KRbSrZn2Se4 (Cm)

This crystal was built from Rb2MgZn2Se4 (C2/m) by replacing 50% of the Rb by K in an ordered pattern, then replacing Mg by Sr.

How was it computed?
Our DFT code relaxed the cell in r2SCAN, with our DFT code's soft PAW datasets, plane waves to 500 eV, Gaussian smearing of 0.02 eV. That geometry also served for the hybrid HSE06 (VASP). A copy was also relaxed with PBEsol (our DFT code).

Computing times, on virtual CPUs of a shared AMD EPYC server
Method | k-points | One run
r2SCAN (our DFT code) | 6×3×6 | 1.9 min on 1 CPU
PBEsol (our DFT code) | 6×3×6 | 77 s on 1 CPU
r2SCAN+D4 (our DFT code) | 6×3×6 | 64 s on 1 CPU
TASK (VASP) | 6×3×6 | not given
HSE06 (VASP) | 4×2×4 | not given
DD-RSH-CAM+SOC (our DFT code) | 4×2×4 | 10 min on 6 CPUs
One run is the wall time to compute the 9-atom cell from scratch, at fixed geometry with those k-points, plus any analysis of its bands, orbitals and charges, which differs between methods. One run of DD-RSH-CAM+SOC (our DFT code) leaves out the run for its permittivity.

Where are the atoms?
The crystal is monoclinic (Cm). Its primitive cell in POSCAR format:
KRbSrZn2Se4
1.0
0 4.2105 0
-2.7567 0 7.7511
8.1472 -2.1052 -0.2709
Sr Zn Se K Rb
1 2 4 1 1
Direct
0.0014 0.0005 0.0028
0.3289 0.0273 0.6577
0.6735 0.9707 0.347
0.2106 0.1617 0.4211
0.7903 0.8336 0.5806
0.4751 0.2444 0.9503
0.5277 0.7551 0.0554
0.1204 0.5545 0.2407
0.8722 0.4522 0.7444

What does the calculation predict?
Property | Method and value
Band gap (eV) | r2SCAN gives 2.11, HSE06 gives 2.59, PBEsol gives 1.56
Formation energy (eV/atom) | r2SCAN gives −1.387, PBEsol gives −1.171
Volume per atom (Å³) | r2SCAN gives 29.19, PBEsol gives 28.16
Mean static permittivity | r2SCAN gives 9.8, PBEsol gives 10.6
Bulk modulus (GPa) | PBEsol gives 23

In r2SCAN the gap is indirect; the valence edge is mainly Se p. TASK in the program VASP disagrees on the band gap, giving 3.42 eV. The hybrid DD-RSH-CAM+SOC in our DFT code disagrees on the band gap, giving 3.34 eV.

What is known of its stability?
At 0 K, r2SCAN finds no imaginary vibration at the zone centre.